MoNiCuAl (P4mm)

MoNiCuAl was built from RuNiCuAl (P4mm; itself made from AlCu by substitution) by replacing Ru by Mo.

We optimised the atoms and lattice with plane-wave PBEsol in GPAW, keeping the symmetry.

Computing times, on virtual CPUs of a shared Intel Xeon server
Method | k-points | One run
PBEsol (GPAW) | 13×13×6 | 2.1 min on 2 CPUs
r2SCAN+rVV10 (VASP) | 13×13×6 | not given
One run is the wall time to compute the 4-atom cell from scratch, at fixed geometry with those k-points, plus any analysis of its bands, orbitals and charges, which differs between methods.

The properties listed below are for a state with no moment on Ni. The Fermi velocity is from interpolated bands, which at times puts it 10 to 20% too low. The density of states is a broadened average over interpolated bands, and can be 20% or more from the value at the Fermi level itself.

Tetragonal, P4mm (No. 99), with a = 2.711 Å, c = 6.861 Å
Al 1a (0, 0, 0.490)
Ni 1b (1/2, 1/2, 0.269)
Cu 1b (1/2, 1/2, 0.733)
Mo 1a (0, 0, 0.008)

Method | Formation energy (eV/atom) | Volume per atom (Å³) | Density of states at E_F (states/eV per atom) | Mean Fermi velocity (10⁵ m/s)
PBEsol | −0.178 | 12.61 | 0.52 | 4.6

It has no band gap in PBEsol, and the states at the Fermi level are mainly Mo d and Ni d. The machine-learned potential SevenNet-l3i5 has no result, as it relaxes the parent to another structure.